Sr2Sc2CoO6 (Cmce)

The starting structure is that of Tl2Ba2CuO6 (Cmce), with Cu replaced by Co, Tl replaced by Sc, and Ba replaced by Sr.

Method
VASP relaxed the atoms and the lattice in PBE+U, with PBE PAW potentials (O, Sc_sv, Co, Sr_sv), a 520 eV cutoff, Gaussian smearing of 0.05 eV, U = 3.32 eV on Co d and 5×4×5 k-points along the computed cell's own vectors. r2SCAN was run once at that geometry, with no U, from the same starting spins. The spins are collinear and spin–orbit coupling is left out, so no moment has an orbital part. An atom's moment is the part within a sphere round it, so the atoms' moments needn't add up to the cell's. In a test, such moments on V to Ni lay typically 0.2 to 0.4 μB from measured ordered moments. In a test, a search of spin orders like the one below ended with antiparallel spins for three in four known antiferromagnets, and with parallel ones for seven in eight ferromagnets.

Computing times, on virtual CPUs of a shared Intel Xeon server
Method | k-points | Work | Runs | Total CPU time
PBE+U (VASP) | 5×4×5 | 1 cell of 22 atoms, relaxed | 14 | 41 h
r2SCAN (VASP) | 5×4×5 | 1 cell of 22 atoms, fixed geometry | 1 | 2.9 h
A total includes any relaxation, mostly from another method's geometry, and further runs for band edges, spin states, other properties or references, whose cells and meshes can differ.

A machine-learned potential finds that the relaxed structure, once disturbed, distorts and gains about 75 meV per atom or more. In a metal, r2SCAN tends to overstate moments. The PBE+U formation energy is against the pure elements, each relaxed by the same method but with no U on Co. It includes the fitted corrections of Wang et al. (2021) that the Materials Project uses: −0.687 eV for each O and −1.638 eV for each Co. In a test on known compounds, such values lay typically 0.05 eV per atom from measured enthalpies, and over 0.18 in one case of ten. It doesn't show whether the crystal is stable against other compounds.

Structure
The crystal is orthorhombic (Cmce). Its 22-atom cell in fractional coordinates:
a, b, c = 5.118, 5.829, 11.136 Å; α, β, γ = 90°, 76.72°, 90°
O 0.2111 0.5928 0.5778
O 0.7889 0.4072 0.4222
O 0.2889 0.0928 0.4222
O 0.7111 0.9072 0.5778
O 0.379 0.5437 0.242
O 0.621 0.4563 0.758
O 0.121 0.0437 0.758
O 0.879 0.9563 0.242
O 0.7469 0.25 0.0063
O 0.7531 0.75 0.9937
O 0.2469 0.25 0.0063
O 0.2531 0.75 0.9937
Sc 0.2974 0.4366 0.4052
Sc 0.7026 0.5634 0.5948
Sc 0.2026 0.9366 0.5948
Sc 0.7974 0.0634 0.4052
Co 0.5 0.5 0
Co 0 0 0
Sr 0.9199 0.5188 0.1602
Sr 0.0801 0.4812 0.8398
Sr 0.5801 0.0188 0.8398
Sr 0.4199 0.9812 0.1602

Spin moments in μB, in the same order of atoms:
PBE+U: 0.00 0.00 0.00 0.00 0.02 0.02 0.02 0.02 0.06 0.06 0.06 0.06 0.01 0.01 0.01 0.01 2.57 2.57 0.00 0.00 0.00 0.00
r2SCAN: 0.00 0.00 0.00 0.00 0.02 0.02 0.02 0.02 0.08 0.08 0.08 0.08 −0.01 −0.01 −0.01 −0.01 2.41 2.41 0.00 0.00 0.00 0.00

Results
Net spin moment of the 22-atom cell: PBE+U gives 5.60 μB, r2SCAN gives 5.27 μB
Formation energy: PBE+U gives −2.955 eV/atom
Volume: PBE+U gives 14.70 Å³ per atom

In PBE+U the state given has parallel spins, and no gap or one of under 0.1 eV. Its spins started with sizes of 4 μB on Co. The crystal was first relaxed from a start with parallel spins, and one other pattern of signs was then tried at that geometry. The first state is the one given. The other had antiparallel spins that cancel, and lay 43 meV per atom of Co above it. An order that wasn't tried may lie lower. The relaxation kept the symmetry of the atoms and their starting spins. Any distortions of under 0.02 Å were then averaged out.